NbNiB2 (Pnma)

The starting structure is Materials Project mp-1188857.

VASP relaxed the atoms and the lattice in PBE, with PBE PAW potentials (B, Ni_pv, Nb_pv), a 520 eV cutoff, Gaussian smearing of 0.1 eV and 5×9×3 k-points along the computed cell's own vectors. The spins are collinear and spin–orbit coupling is left out, so no moment has an orbital part. An atom's moment is the part within a sphere round it, so the atoms' moments needn't add up to the cell's.

Computing times, on virtual CPUs of a shared Intel Xeon server
Method | k-points | Work | Runs | Total CPU time
PBE (VASP) | 5×9×3 | 1 cell of 16 atoms, relaxed | 4 | 52 min
A total includes any relaxation, mostly from another method's geometry, and further runs for band edges, spin states, other properties or references, whose cells and meshes can differ.

The PBE formation energy is against the pure elements, each relaxed by the same method, and has no fitted corrections. In a test on known compounds, such values lay typically 0.05 eV per atom from measured enthalpies, and over 0.18 in one case of ten. It doesn't show whether the crystal is stable against other compounds.

Property | Method and value
Net spin moment of the 16-atom cell | PBE gives 0.00 μB
Formation energy | PBE gives −0.619 eV/atom
Volume | PBE gives 9.73 Å³ per atom

In PBE the state given has no atom with a moment of 0.1 μB or more, and no gap or one of under 0.1 eV. Its spins started with sizes of 1.5 μB on Ni. The crystal was first relaxed from a start with parallel spins, and two other patterns of signs were then tried at that geometry. Both ended with much the same moments as the first. An order that wasn't tried may lie lower. The relaxation kept the symmetry of the atoms and their starting spins. Any distortions of under 0.02 Å were then averaged out.

The crystal is orthorhombic, Pnma (No. 62), with a = 6.047 Å, b = 3.134 Å, c = 8.211 Å. These and the sites are of the conventional cell, and the computed one has 16 atoms.

Element | Site | Position | Spin moment in PBE (μB)
B | 4c | 0.2397, 1/4, 0.5772 | 0.00
B | 4c | 0.1738, 1/4, 0.1682 | 0.00
Ni | 4c | 0.0009, 1/4, 0.3846 | 0.00
Nb | 4c | 0.1309, 1/4, 0.8679 | 0.00